Relaxed structures: PbF2

In PbF2, a fraction x of the Pb atoms was replaced by Hg. Every composition used one cell of 12 atoms with 4 of these sites, and the atoms and the lattice relaxed.

HgPb3F8 (Pm-3m), relaxed in PBEsol (VASP):
{"group": "Pm-3m", "cell": {"a": 5.8}, "sites": [["F", "8g", 0.2432, 0.2432, 0.2432], ["Hg", "1a", 0, 0, 0], ["Pb", "3c", 0, 0.5, 0.5]]}

HgPb3F8 (Pm-3m), relaxed in LDA (GPAW):
{"group": "Pm-3m", "cell": {"a": 5.709}, "sites": [["F", "8g", 0.2426, 0.2426, 0.2426], ["Hg", "1a", 0, 0, 0], ["Pb", "3c", 0, 0.5, 0.5]]}

HgPbF4 (P4/mmm), relaxed in PBEsol (VASP):
{"group": "P4/mmm", "cell": {"a": 4.021, "c": 5.759}, "sites": [["F", "4i", 0, 0.5, 0.2378], ["Hg", "1a", 0, 0, 0], ["Pb", "1d", 0.5, 0.5, 0.5]]}

HgPbF4 (P4/mmm), relaxed in LDA (GPAW):
{"group": "P4/mmm", "cell": {"a": 3.953, "c": 5.678}, "sites": [["F", "4i", 0, 0.5, 0.2369], ["Hg", "1a", 0, 0, 0], ["Pb", "1d", 0.5, 0.5, 0.5]]}

Hg3PbF8 (Pm-3m), unstable to distortion according to a learned potential, relaxed in LDA (GPAW):
{"group": "Pm-3m", "cell": {"a": 5.535}, "sites": [["F", "8g", 0.2451, 0.2451, 0.2451], ["Hg", "3d", 0, 0, 0.5], ["Pb", "1b", 0.5, 0.5, 0.5]]}
